Computed properties of Zr2Nb3Te4 (Cm)

Zr2Nb3Te4 was derived from Nb5Te4 (I4/m) by replacing 40% of the Nb by Ta in an ordered pattern, then replacing Ta by Zr.

Method
The geometry is from PBEsol (420 eV cutoff) under symmetry constraints. Single-point runs followed with the hybrid HSE06. Values from r2SCAN follow a separate relaxation.

Computing times, on virtual CPUs of a shared AMD EPYC server
Method | k-points | One run
PBEsol | 9×9×9 | 2.1 min on 2 CPUs
r2SCAN | 9×9×9 | 1.8 min on 2 CPUs
HSE06 | 9×9×9 | 1.9 min on 16 CPUs
One run is the wall time to compute the 9-atom cell from scratch, at fixed geometry with those k-points, plus any analysis of its bands, orbitals and charges, which differs between methods.

HSE06 tends to make a metal's bands too wide and its moments too large, so a GGA is often nearer to measurement. The density of states is a broadened average over interpolated bands, and can be 20% or more from the value at the Fermi level itself.

Structure
Monoclinic, Cm (No. 8), with a = 14.701 Å, b = 3.730 Å, c = 10.407 Å, β = 134.9°
Nb 2a (0.9967, 0, 0.9960), 2a (0.3771, 0, 0.6958), 2a (0.3154, 0, 0.9354)
Zr 2a (0.6277, 0, 0.3189), 2a (0.6881, 0, 0.0603)
Te 2a (0.2871, 0, 0.3445), 2a (0.7137, 0, 0.6602), 2a (0.0527, 0, 0.7657), 2a (0.9416, 0, 0.2233)

Properties
Property | PBEsol | HSE06 | r2SCAN
Formation energy (eV/atom) | −0.655 | n/a | −0.698
Volume per atom (Å³) | 22.45 | n/a | 23.54
Density of states at E_F (states/eV per atom) | 0.47 | 0.36 | 0.43

It has no band gap in PBEsol, and the states at the Fermi level are mainly Nb d and Zr d. It has none in HSE06 either. The machine-learned potential PET-MAD-S 1.6 has no result, as it relaxes the parent to another structure.